Relaxed structures: HfVO4

In HfVO4, every V atom was replaced by Si or Zr. Each began in the structure of HfVO4, and the atoms and the lattice relaxed within its symmetry.

HfSiO4 (P4/mmm), held on the lattice of HfVO4, relaxed in r2SCAN (VASP):
{"group": "P4/mmm", "cell": {"a": 3.464, "c": 4.878}, "sites": [["Hf", "1a", 0, 0, 0], ["O", "4i", 0, 0.5, 0.2656], ["Si", "1d", 0.5, 0.5, 0.5]]}

HfSiO4 (P4/mmm), held on the lattice of HfVO4, relaxed in PBEsol (VASP):
{"group": "P4/mmm", "cell": {"a": 3.453, "c": 4.854}, "sites": [["Hf", "1a", 0, 0, 0], ["O", "4i", 0, 0.5, 0.2655], ["Si", "1d", 0.5, 0.5, 0.5]]}
